Computed properties of Li2TaNbO6 (Amm2)

The starting structure is that of LiTaO3 (Cmcm), with 1/2 of the Ta replaced by Nb in one ordered arrangement.

How was it computed?
We optimised the atoms and lattice with plane-wave PBE in VASP, keeping the symmetry. We then ran the hybrid HSE06@PBE (GPAW) on the result. For comparison we relaxed it with the machine-learned potential MACE-MPA-0.

Computing times, on virtual CPUs of a shared server
Method | k-points | One run
PBE (VASP) | 4×5×5 | not given
HSE06@PBE (GPAW) | 2×3×3 | 2 min on 2 CPUs
MACE-MPA-0 | n/a | under 1 s on 1 CPU
One run is the wall time to compute the 10-atom cell from scratch, at fixed geometry with those k-points, plus any analysis of its bands, orbitals and charges, which differs between methods.

Where are the atoms?
The crystal is orthorhombic (Amm2). Its primitive cell in JSON:
{"lattice_angstrom": [[5.6738, 0.0, 0.0], [0.0, 3.3174, 3.8167], [0.0, -3.3174, 3.8167]], "species": ["Li", "Li", "O", "O", "O", "O", "O", "O", "Nb", "Ta"], "fractional": [[0.7511, 0.5016, 0.5016], [0.2489, 0.5016, 0.5016], [0.5, 0.3125, 0.3125], [0.0, 0.6851, 0.6851], [0.7498, 0.1898, 0.8095], [0.2502, 0.8095, 0.1898], [0.7498, 0.8095, 0.1898], [0.2502, 0.1898, 0.8095], [0.5, 0.0789, 0.0789], [0.0, 0.9216, 0.9216]]}

What does the calculation predict?
Property | Method and value
Band gap (eV) | PBE gives 3.38, HSE06@PBE gives 5.35
Formation energy (eV/atom) | PBE gives −2.547, MACE-MPA-0 gives −2.622
Volume per atom (Å³) | PBE gives 14.37, MACE-MPA-0 gives 14.69
Mean static permittivity | PBE gives 9.9

In PBE the gap is nearly direct; the valence edge is mainly O p; the conduction edge is mainly Nb d.

What has been measured?
A sample of this composition has been made, with a cell that fits R3c (Buryy et al., 2021).

What is known of its stability?
At 0 K, PBE finds no imaginary vibration at the zone centre.